Relaxed structures: MnPS3

Sheets with different numbers of (001) layers were taken from layered MnPS3, stacked as in the bulk. Indices refer to the conventional cell of the ordered crystal (C2/m). Each sheet stands free in vacuum, and its atoms and in-plane lattice relaxed.

MnPS3 (C2/m), spin-polarized, not the ground state, relaxed in r2SCAN+rVV10:
{"group": "C2/m", "cell": {"a": 6.05, "b": 10.48, "c": 6.788, "beta": 107.08}, "sites": [["Mn", "4g", 0, 0.3328, 0], ["P", "4i", 0.0562, 0, 0.1694], ["S", "4i", 0.2433, 0, 0.7518], ["S", "8j", 0.2447, 0.1624, 0.2499]]}

A sheet of MnPS3 (C2/m), 1 layer, spin-polarized, not the ground state, relaxed in r2SCAN+rVV10:
10
Lattice="6.0523 -0.0002 0 -3.026 5.2415 0 0 0 16.2779" pbc="T T F"
S 4.089 0 6.519
S 0.982 1.701 6.519
S -2.044 3.541 6.519
P 0 0 7.041
Mn 3.026 1.747 8.139
Mn 0 3.494 8.139
P 0 0 9.237
S 1.964 0 9.759
S -0.982 1.701 9.759
S 2.044 3.541 9.759

A sheet of MnPS3 (C2/m), 1 layer, spin-polarized, not the ground state, relaxed in rVV10:
10
Lattice="6.1026 -0.0002 0 -3.0511 5.2851 0 0 0 16.2779" pbc="T T F"
S 4.111 0 6.502
S 0.996 1.725 6.502
S -2.055 3.56 6.502
P 0 0 7.024
Mn 3.051 1.762 8.139
Mn 0 3.523 8.139
P 0 0 9.254
S 1.992 0 9.775
S -0.996 1.725 9.775
S 2.055 3.56 9.775

A sheet of MnPS3 (C2/m), 2 layers, spin-polarized, not the ground state, relaxed in r2SCAN+rVV10:
20
Lattice="6.051 -0.0004 0 -3.0255 5.2404 0 0 0 22.7436" pbc="T T F"
S 0.972 1.684 6.498
S 3.997 3.523 6.497
S 1.053 5.223 6.497
P 3.016 5.223 7.021
Mn 3.017 1.726 8.117
Mn -0.013 3.476 8.117
P 3.017 5.226 9.219
S 5.058 1.685 9.74
S 2.033 3.521 9.731
S -1.069 5.223 9.74
S 3.014 1.815 13.004
S 0.065 3.518 13.004
S 3.014 5.22 13.013
P 2.029 3.515 13.525
Mn 2.034 0.024 14.627
Mn -0.996 1.774 14.627
P 2.031 3.517 15.722
S 1.049 1.817 16.246
S 3.994 3.517 16.246
S 1.05 5.217 16.246

A sheet of MnPS3 (C2/m), 2 layers, spin-polarized, not the ground state, relaxed in rVV10:
20
Lattice="6.1025 0 0 -3.0509 5.2851 0 0 0 22.7436" pbc="T T F"
S 4.115 0.007 6.493
S 1 1.732 6.495
S -2.051 3.567 6.493
P 0.004 0.007 7.016
Mn 3.057 1.763 8.129
Mn -0.002 3.529 8.129
P 0.004 0.008 9.247
S 1.997 0.004 9.769
S -0.995 1.731 9.769
S 2.056 3.561 9.752
S 3.034 1.799 12.975
S 0.042 3.527 12.975
S 3.034 5.254 12.992
P 2.034 3.523 13.497
Mn 2.04 0.002 14.615
Mn -1.018 1.768 14.615
P 2.034 3.523 15.728
S 1.038 1.798 16.249
S 4.026 3.524 16.25
S 1.039 5.249 16.25
